Relaxed structures: CuIn4AuSn4

In CuIn4AuSn4, every Cu atom was replaced by Ni or Ag. Each began in the structure of CuIn4AuSn4, and the atoms and the lattice relaxed within its symmetry.

CuIn4AuSn4 (C2), relaxed in PBEsol (GPAW):
{"group": "C2", "cell": {"a": 6.333, "b": 11.834, "c": 6.296, "beta": 90.01}, "sites": [["Au", "2b", 0, 0.4932, 0.5], ["Cu", "2a", 0, 0.9959, 0], ["In", "4c", 0.1715, 0.8602, 0.3113], ["In", "4c", 0.1874, 0.3629, 0.1759], ["Sn", "4c", 0.163, 0.1221, 0.6747], ["Sn", "4c", 0.1767, 0.6201, 0.8389]]}

CuIn4AuSn4 (C2), relaxed in PBE (VASP):
{"group": "C2", "cell": {"a": 6.465, "b": 12.109, "c": 6.439, "beta": 90.09}, "sites": [["Au", "2b", 0, 0.5057, 0.5], ["Cu", "2a", 0, 0.0034, 0], ["In", "4c", 0.1713, 0.1393, 0.6883], ["In", "4c", 0.1862, 0.6367, 0.824], ["Sn", "4c", 0.1632, 0.8786, 0.3257], ["Sn", "4c", 0.1772, 0.3811, 0.1609]]}

NiIn4AuSn4 (C2), relaxed in PBE (VASP):
{"group": "C2", "cell": {"a": 6.496, "b": 11.741, "c": 6.434, "beta": 90.2}, "sites": [["Au", "2b", 0, 0.5044, 0.5], ["In", "4c", 0.1646, 0.1379, 0.6902], ["In", "4c", 0.1885, 0.6335, 0.8295], ["Ni", "2a", 0, 0.0016, 0], ["Sn", "4c", 0.1556, 0.88, 0.3213], ["Sn", "4c", 0.1817, 0.3858, 0.1551]]}

AgIn4AuSn4 (C2), relaxed in PBE (VASP):
{"group": "C2", "cell": {"a": 6.572, "b": 12.246, "c": 6.494, "beta": 90.38}, "sites": [["Ag", "2a", 0, 0.0054, 0], ["Au", "2b", 0, 0.5059, 0.5], ["In", "4c", 0.1729, 0.6406, 0.8228], ["In", "4c", 0.1735, 0.1397, 0.677], ["Sn", "4c", 0.1676, 0.3781, 0.1667], ["Sn", "4c", 0.1684, 0.8761, 0.3363]]}

AgIn4AuSn4 (C2), held on the lattice of CuIn4AuSn4, relaxed in PBEsol (GPAW):
{"group": "C2", "cell": {"a": 6.338, "b": 11.832, "c": 6.291, "beta": 90.01}, "sites": [["Ag", "2a", 0, 0.9934, 0], ["Au", "2b", 0, 0.4926, 0.5], ["In", "4c", 0.1706, 0.8586, 0.3237], ["In", "4c", 0.1718, 0.3587, 0.1752], ["Sn", "4c", 0.1668, 0.6245, 0.8331], ["Sn", "4c", 0.167, 0.125, 0.6669]]}

AgIn4AuSn4 (C2), held on the lattice of CuIn4AuSn4, relaxed in PBE (VASP):
{"group": "C2", "cell": {"a": 6.47, "b": 12.109, "c": 6.436, "beta": 90.08}, "sites": [["Ag", "2a", 0, 0.0058, 0], ["Au", "2b", 0, 0.5066, 0.5], ["In", "4c", 0.171, 0.1409, 0.6764], ["In", "4c", 0.1712, 0.6411, 0.8239], ["Sn", "4c", 0.1665, 0.3764, 0.1674], ["Sn", "4c", 0.1677, 0.8756, 0.334]]}
